Relaxed structures: WMo5Co7

In WMo5Co7, one W atom in 4 was replaced by Nb, Hf or Ta. All runs used one cell of 52 atoms, in which the atoms and the lattice relaxed.

WMo5Co7 (R3m), spin-polarized, relaxed in PBEsol:
{"group": "R3m", "cell": {"a": 4.689, "c": 25.159}, "sites": [["Co", "3a", 0, 0, 0], ["Co", "9b", 0.0009, 0.5005, 0.41], ["Co", "9b", 0.1669, 0.3338, 0.9233], ["Mo", "3a", 0, 0, 0.1656], ["Mo", "3a", 0, 0, 0.4509], ["Mo", "3a", 0, 0, 0.5493], ["Mo", "3a", 0, 0, 0.6526], ["Mo", "3a", 0, 0, 0.8345], ["W", "3a", 0, 0, 0.347]]}

WMo5Co7 (R3m), spin-polarized, relaxed in r2SCAN (doubtful):
{"group": "R3m", "cell": {"a": 4.753, "c": 25.559}, "sites": [["Co", "3a", 0, 0, 0.0001], ["Co", "9b", 0.0028, 0.5014, 0.409], ["Co", "9b", 0.1682, 0.3364, 0.9244], ["Mo", "3a", 0, 0, 0.1666], ["Mo", "3a", 0, 0, 0.4531], ["Mo", "3a", 0, 0, 0.5473], ["Mo", "3a", 0, 0, 0.6521], ["Mo", "3a", 0, 0, 0.8333], ["W", "3a", 0, 0, 0.3477]]}

Nb substituting for W in WMo5Co7 (R3m), 1 in 4, spin-polarized, relaxed in PBEsol:
{"group": "R3m", "cell": {"a": 9.39, "c": 25.171}, "sites": [["Co", "3a", 0, 0, 0.9998], ["Co", "9b", 0.0009, 0.5005, 0.0001], ["Co", "9b", 0.0831, 0.1662, 0.2566], ["Co", "9b", 0.0834, 0.1669, 0.0768], ["Co", "9b", 0.167, 0.0835, 0.9231], ["Co", "9b", 0.1672, 0.0836, 0.7439], ["Co", "18c", 0.0005, 0.2509, 0.5899], ["Co", "18c", 0.0835, 0.4165, 0.0766], ["Mo", "3a", 0, 0, 0.1653], ["Mo", "3a", 0, 0, 0.3472], ["Mo", "3a", 0, 0, 0.451], ["Mo", "3a", 0, 0, 0.5486], ["Mo", "3a", 0, 0, 0.8343], ["Mo", "9b", 0.0001, 0.5001, 0.1656], ["Mo", "9b", 0.0005, 0.5002, 0.8344], ["Mo", "9b", 0.0007, 0.5003, 0.4507], ["Mo", "9b", 0.1667, 0.3334, 0.8822], ["Mo", "9b", 0.1704, 0.3408, 0.681], ["Nb", "3a", 0, 0, 0.6534], ["W", "9b", 0.1673, 0.3345, 0.9861]]}

Nb substituting for W in WMo5Co7 (R3m), 1 in 4, spin-polarized, relaxed in r2SCAN (doubtful):
{"group": "R3m", "cell": {"a": 9.518, "c": 25.598}, "sites": [["Co", "3a", 0, 0, 0], ["Co", "9b", 0.0018, 0.5009, 0.9999], ["Co", "9b", 0.0827, 0.1653, 0.2575], ["Co", "9b", 0.0841, 0.1683, 0.0759], ["Co", "9b", 0.1656, 0.0828, 0.743], ["Co", "9b", 0.168, 0.084, 0.9245], ["Co", "18c", 0.0015, 0.2516, 0.5909], ["Co", "18c", 0.0842, 0.4159, 0.0756], ["Mo", "3a", 0, 0, 0.167], ["Mo", "3a", 0, 0, 0.3474], ["Mo", "3a", 0, 0, 0.4525], ["Mo", "3a", 0, 0, 0.5457], ["Mo", "3a", 0, 0, 0.834], ["Mo", "9b", 0.0003, 0.5002, 0.8334], ["Mo", "9b", 0.1667, 0.3334, 0.88], ["Mo", "9b", 0.1667, 0.3335, 0.5002], ["Mo", "9b", 0.1668, 0.3336, 0.7858], ["Mo", "9b", 0.1694, 0.3387, 0.6816], ["Nb", "3a", 0, 0, 0.6522], ["W", "9b", 0.1667, 0.3335, 0.9855]]}

Hf substituting for W in WMo5Co7 (R3m), 1 in 4, spin-polarized, relaxed in PBEsol:
{"group": "R3m", "cell": {"a": 9.4, "c": 25.206}, "sites": [["Co", "3a", 0, 0, 0.9996], ["Co", "9b", 0.0028, 0.5014, 0.0001], ["Co", "9b", 0.0831, 0.1662, 0.2564], ["Co", "9b", 0.0834, 0.1669, 0.077], ["Co", "9b", 0.1669, 0.0835, 0.9232], ["Co", "9b", 0.1682, 0.0841, 0.7446], ["Co", "18c", 0.0005, 0.2515, 0.5897], ["Co", "18c", 0.0834, 0.4164, 0.0766], ["Hf", "3a", 0, 0, 0.6538], ["Mo", "3a", 0, 0, 0.1649], ["Mo", "3a", 0, 0, 0.3469], ["Mo", "3a", 0, 0, 0.4512], ["Mo", "3a", 0, 0, 0.5473], ["Mo", "3a", 0, 0, 0.8346], ["Mo", "9b", 0.0009, 0.5004, 0.4508], ["Mo", "9b", 0.0009, 0.5005, 0.8344], ["Mo", "9b", 0.1667, 0.3334, 0.8822], ["Mo", "9b", 0.1668, 0.3335, 0.4987], ["Mo", "9b", 0.1735, 0.347, 0.6814], ["W", "9b", 0.1677, 0.3355, 0.9858]]}

Hf substituting for W in WMo5Co7 (R3m), 1 in 4, spin-polarized, relaxed in r2SCAN (doubtful):
{"group": "R3m", "cell": {"a": 9.527, "c": 25.643}, "sites": [["Co", "3a", 0, 0, 0.0003], ["Co", "9b", 0.003, 0.5015, 0.9999], ["Co", "9b", 0.0827, 0.1655, 0.2573], ["Co", "9b", 0.0841, 0.1683, 0.0763], ["Co", "9b", 0.1656, 0.0828, 0.7438], ["Co", "9b", 0.1681, 0.084, 0.9247], ["Co", "18c", 0.0017, 0.2522, 0.5907], ["Co", "18c", 0.0842, 0.416, 0.0755], ["Hf", "3a", 0, 0, 0.6519], ["Mo", "3a", 0, 0, 0.1675], ["Mo", "3a", 0, 0, 0.3462], ["Mo", "3a", 0, 0, 0.4516], ["Mo", "3a", 0, 0, 0.5436], ["Mo", "3a", 0, 0, 0.8349], ["Mo", "9b", 0.0007, 0.5004, 0.8333], ["Mo", "9b", 0.1668, 0.3335, 0.8799], ["Mo", "9b", 0.1669, 0.3338, 0.5003], ["Mo", "9b", 0.1669, 0.3338, 0.7856], ["Mo", "9b", 0.1722, 0.3443, 0.6821], ["W", "9b", 0.0001, 0.5001, 0.6521]]}

Ta substituting for W in WMo5Co7 (R3m), 1 in 4, spin-polarized, relaxed in PBEsol:
{"group": "R3m", "cell": {"a": 9.388, "c": 25.176}, "sites": [["Co", "3a", 0, 0, 0.9997], ["Co", "9b", 0.0002, 0.5001, 0.0001], ["Co", "9b", 0.0831, 0.1663, 0.2566], ["Co", "9b", 0.0834, 0.1669, 0.0769], ["Co", "9b", 0.167, 0.0835, 0.9232], ["Co", "9b", 0.1671, 0.0836, 0.7437], ["Co", "18c", 0.0006, 0.2506, 0.59], ["Co", "18c", 0.0834, 0.4165, 0.0766], ["Mo", "3a", 0, 0, 0.1653], ["Mo", "3a", 0, 0, 0.3471], ["Mo", "3a", 0, 0, 0.4509], ["Mo", "3a", 0, 0, 0.5482], ["Mo", "3a", 0, 0, 0.8344], ["Mo", "9b", 0.0005, 0.5003, 0.8344], ["Mo", "9b", 0.0007, 0.5003, 0.4507], ["Mo", "9b", 0.1667, 0.3334, 0.4988], ["Mo", "9b", 0.1667, 0.3334, 0.8823], ["Mo", "9b", 0.1707, 0.3413, 0.6811], ["Ta", "3a", 0, 0, 0.6535], ["W", "9b", 0.1674, 0.3348, 0.9861]]}

Ta substituting for W in WMo5Co7 (R3m), 1 in 4, spin-polarized, relaxed in r2SCAN (doubtful):
{"group": "R3m", "cell": {"a": 9.514, "c": 25.598}, "sites": [["Co", "3a", 0, 0, 0], ["Co", "9b", 0.0826, 0.1653, 0.257], ["Co", "9b", 0.084, 0.168, 0.0756], ["Co", "9b", 0.1655, 0.0827, 0.7424], ["Co", "9b", 0.167, 0.3339, 0.3335], ["Co", "9b", 0.1682, 0.0841, 0.9241], ["Co", "18c", 0.0016, 0.2507, 0.5911], ["Co", "18c", 0.0837, 0.4154, 0.0758], ["Mo", "3a", 0, 0, 0.166], ["Mo", "3a", 0, 0, 0.4546], ["Mo", "3a", 0, 0, 0.5478], ["Mo", "3a", 0, 0, 0.6528], ["Mo", "3a", 0, 0, 0.8329], ["Mo", "9b", 0.0001, 0.5, 0.5475], ["Mo", "9b", 0.0002, 0.5001, 0.8332], ["Mo", "9b", 0.0003, 0.5001, 0.4533], ["Mo", "9b", 0.0055, 0.5028, 0.6517], ["Mo", "9b", 0.1668, 0.3337, 0.4999], ["Ta", "3a", 0, 0, 0.3477], ["W", "9b", 0.0002, 0.5001, 0.3477]]}
